Trigonal HgV3O7 from first principles

The starting structure is that of ZnMn3O7 (R-3), with Mn replaced by V, and Zn replaced by Hg.

VASP relaxed the atoms and the lattice in PBE+U, with PBE PAW potentials (O, V_pv, Hg), a 520 eV cutoff, Gaussian smearing of 0.05 eV, U = 3.25 eV on V d and 4×4×4 k-points along the computed cell's own vectors. r2SCAN was run once at that geometry, with no U, from the same starting spins. The spins are collinear and spin–orbit coupling is left out, so no moment has an orbital part. An atom's moment is the part within a sphere round it, so the atoms' moments needn't add up to the cell's. In a test, such moments on V to Ni lay typically 0.2 to 0.4 μB from measured ordered moments. In a test, a search of spin orders like the one below ended with antiparallel spins for three in four known antiferromagnets, and with parallel ones for seven in eight ferromagnets.

Computing times, on virtual CPUs of a shared server
Method | k-points | Work | Runs | Total CPU time
PBE+U (VASP) | 4×4×4 | 1 cell of 22 atoms, relaxed | 6 | 4.1 h
r2SCAN (VASP) | 4×4×4 | 1 cell of 22 atoms, fixed geometry | 1 | 45 min
A total includes any relaxation, mostly from another method's geometry, and further runs for band edges, spin states, other properties or references, whose cells and meshes can differ.

The PBE+U formation energy is against the pure elements, each relaxed by the same method but with no U on V. It includes the fitted corrections of Wang et al. (2021) that the Materials Project uses: −0.687 eV for each O and −1.700 eV for each V. In a test on known compounds, such values lay typically 0.05 eV per atom from measured enthalpies, and over 0.18 in one case of ten. It doesn't show whether the crystal is stable against other compounds.

The crystal is trigonal (R-3). Its 22-atom cell in POSCAR format:
HgV3O7
1.0
3.9396 2.2746 5.5693
-3.9396 2.2746 5.5693
0 -4.5491 5.5693
O V Hg
14 6 2
Direct
0.5617 0.8409 0.4254
0.4254 0.5617 0.8409
0.8409 0.4254 0.5617
0.4383 0.1591 0.5746
0.5746 0.4383 0.1591
0.1591 0.5746 0.4383
0.1364 0.0046 0.6693
0.6693 0.1364 0.0046
0.0046 0.6693 0.1364
0.8636 0.9954 0.3307
0.3307 0.8636 0.9954
0.9954 0.3307 0.8636
0.2718 0.2718 0.2718
0.7282 0.7282 0.7282
0.5814 0.1336 0.2866
0.2866 0.5814 0.1336
0.1336 0.2866 0.5814
0.4186 0.8664 0.7134
0.7134 0.4186 0.8664
0.8664 0.7134 0.4186
0.8565 0.8565 0.8565
0.1435 0.1435 0.1435

Spin moments in μB, in the same order of atoms:
PBE+U: 0.02 0.02 0.02 −0.02 −0.02 −0.02 −0.04 −0.04 −0.04 0.04 0.04 0.04 0.00 0.00 1.00 1.00 1.00 −1.00 −1.00 −1.00 −0.02 0.02
r2SCAN: 0.03 0.03 0.03 −0.03 −0.03 −0.03 −0.05 −0.05 −0.05 0.05 0.05 0.05 0.01 −0.01 0.94 0.94 0.94 −0.94 −0.94 −0.94 −0.03 0.03

Property | Method and value
Net spin moment of the 22-atom cell | PBE+U gives 0.00 μB, r2SCAN gives 0.00 μB
Formation energy | PBE+U gives −2.078 eV/atom
Volume | PBE+U gives 13.61 Å³ per atom

In PBE+U the state given has antiparallel spins that cancel, and a gap at the computed k-points. Its spins started with sizes of 3 μB on V. The crystal was first relaxed from a start with parallel spins, and two other patterns of signs were then tried at that geometry. The lower lay 2 meV per atom of V below the first state, so it was relaxed in its turn and is the one given. The first had parallel spins, with a net moment of 6.00 μB for this cell. So small a difference leaves the true order open. The relaxation kept the symmetry of the atoms and their starting spins. Any distortions of under 0.02 Å were then averaged out.